Hexagonal Sr3Sb2P from first principles

This crystal was derived from Ba3Sb2P (P-62m) by replacing Ba by Sr.

Method
We optimised the atoms and lattice with plane-wave r2SCAN in VASP, keeping the symmetry. We then ran the hybrid HSE06 (VASP) on the result. For comparison we relaxed it with PBEsol (VASP) and the machine-learned potential MACE-MPA-0.

Computing times, on virtual CPUs of a shared Intel Xeon server
Method | k-points | One run
r2SCAN (VASP) | 5×5×5 | not given
r2SCAN (GPAW) | 5×5×5 | 9.2 min on 8 CPUs
PBEsol (VASP) | 5×5×5 | not given
SCAN (VASP) | 5×5×5 | not given
TM (VASP) | 5×5×5 | not given
HSE06 (VASP) | 6×6×6 | not given
MACE-MPA-0 | n/a | under 1 s on 1 CPU
One run is the wall time to compute the 12-atom cell from scratch, at fixed geometry with those k-points, plus any analysis of its bands, orbitals and charges, which differs between methods. HSE06 (VASP) takes its exact exchange from every second k-point along each axis.

Spin-orbit coupling is left out of the properties listed below, though the crystal holds Sb. The formation energy's elemental references include orthorhombic P.

Properties
Band gap (eV): r2SCAN gives 0.15, HSE06 gives 0.48, PBEsol gives 0.00
Formation energy (eV/atom): r2SCAN gives −1.176, PBEsol gives −0.989, MACE-MPA-0 gives −0.989
Volume per atom (Å³): r2SCAN gives 34.42, PBEsol gives 33.11, MACE-MPA-0 gives 34.40
Bulk modulus (GPa): MACE-MPA-0 gives 34

Stability
At 0 K, MACE-MPA-0 finds no imaginary vibration in a supercell of 24 atoms.

Structure
{"space_group": "P-62m (No. 189)", "abc_angstrom": [8.604, 8.604, 6.442], "angles": [90, 90, 120], "sites": [["P", "2e", 0, 0, 0.3196], ["Sb", "4h", 0.3333, 0.6667, 0.2278], ["Sr", "3f", 0, 0.2948, 0], ["Sr", "3g", 0, 0.667, 0.5]]}

Sr has 2 P at 3.09 to 3.27 and 4 Sb at 3.36 to 3.38 Å.